Relaxed structures: CaCeFe2O6

In CaCeFe2O6 at 2 GPa, every Fe atom was replaced by Al, Mn, Co or Ru. Each began in the structure of CaCeFe2O6, and the atoms and the lattice relaxed at 2 GPa within its symmetry.

CaCeAl2O6 (R32), at 2 GPa, relaxed in PBEsol (GPAW):
{"group": "R32", "cell": {"a": 5.264, "c": 12.722}, "sites": [["Al", "6c", 0, 0, 0.2481], ["Ca", "3b", 0, 0, 0.5], ["Ce", "3a", 0, 0, 0], ["O", "9d", 0, 0.4247, 0], ["O", "9e", 0, 0.5641, 0.5]]}

CaCeCo2O6 (R32), at 2 GPa, relaxed in PBEsol (GPAW):
{"group": "R32", "cell": {"a": 5.318, "c": 12.31}, "sites": [["Ca", "3b", 0, 0, 0.5], ["Ce", "3a", 0, 0, 0], ["Co", "6c", 0, 0, 0.2497], ["O", "9d", 0, 0.4178, 0], ["O", "9e", 0, 0.579, 0.5]]}

CaCeRu2O6 (R32), at 2 GPa, spin-polarized, relaxed in PBEsol (GPAW):
{"group": "R32", "cell": {"a": 5.6, "c": 12.43}, "sites": [["Ca", "3b", 0, 0, 0.5], ["Ce", "3a", 0, 0, 0], ["O", "9d", 0, 0.3991, 0], ["O", "9e", 0, 0.5988, 0.5], ["Ru", "6c", 0, 0, 0.2493]]}
